Computed properties of TiPdS2 (P-6m2)

This crystal was built from VPdS2 (P-6m2) by replacing V by Ti.

We optimised the atoms and lattice with plane-wave PBEsol in our DFT code, keeping the symmetry. For comparison we relaxed it with the hybrid HSE06 (our DFT code).

Computing times, on virtual CPUs of a shared AMD EPYC server
Method | k-points | One run
PBEsol (our DFT code) | 15×15×5 | 24 s on 1 CPU
r2SCAN (our DFT code) | 15×15×5 | 36 s on 1 CPU
OFR2 (VASP) | 15×15×5 | not given
HSE06 (our DFT code) | 12×12×4 | 49 s on 4 CPUs
RPA@r2SCAN (VASP) | n/a | not given
One run is the wall time to compute the 4-atom cell from scratch, at fixed geometry with those k-points, plus any analysis of its bands, orbitals and charges, which differs between methods. The RPA's time for a cell covers about twenty starts of its program, on the primitive cell and several k-meshes, which count as one run.

The formation energy's elemental references include the S8 molecule. The plasma energy is the unscreened one, from the bands' slopes on the Fermi surface, which was sampled on a fine grid of its own, and not on the k-mesh. It is not the plasmon's energy, which is shifted by transitions between bands. Among metals that have been measured, Drude fits to optical data mostly come within 10% of such values for simple and noble metals. They are up to about 40% lower for transition metals and their compounds, and lower still for strongly correlated ones. The mean over directions is a root mean square, and can be far from the value in any one direction: here the values in the basal plane and along c differ by a factor of up to 1.5. The product ρλ of resistivity and mean free path follows from the Fermi surface alone, which was sampled on a fine grid of its own, and not on the k-mesh. It assumes one mean free path λ for all electrons, and gives neither ρ nor λ by itself. The smaller it is, the less resistivity a thin film's or wire's surfaces add. As a guide to real films it is rough: among metals that have been measured, fits to resistivity against thickness match it for some, and are larger for most, at times tenfold. The mean over directions is a harmonic one, and can be far from the value in any one direction: here the values in the basal plane and along c differ by a factor of up to 1.6. HSE06 tends to make a metal's bands too wide and its moments too large, so a GGA is often nearer to measurement.

The crystal is hexagonal (P-6m2). Its primitive cell in fractional coordinates:
a, b, c = 3.25, 3.25, 7.487 Å; α, β, γ = 90°, 90°, 120°
S 0 0 0.3017
S 0 0 0.6983
Ti 0.3333 0.6667 0.5
Pd 0 0 0

At 0 K, PBEsol finds an imaginary vibration in a supercell of 200 atoms, which may only come from too few k-points, though HSE06 finds no imaginary vibration at the zone centre. The RPA's numerical error is about 5 meV per atom in a crystal with a clear gap and 15 in one without, or at times three times that, so it doesn't resolve smaller differences. In RPA@r2SCAN (VASP), at the PBEsol geometry and so with some strain energy, this crystal's formation energy from the elements is −0.999 eV/atom.

Formation energy (eV/atom): PBEsol gives −0.952, HSE06 gives −1.041
Volume per atom (Å³): PBEsol gives 17.13, HSE06 gives 17.77
Drude plasma energy (mean over directions), in eV: PBEsol gives 3.62
Resistivity times mean free path, ρλ (mean over directions), in 10⁻¹⁶ Ω m²: PBEsol gives 13.8

It has no band gap in PBEsol. It has none in HSE06 either.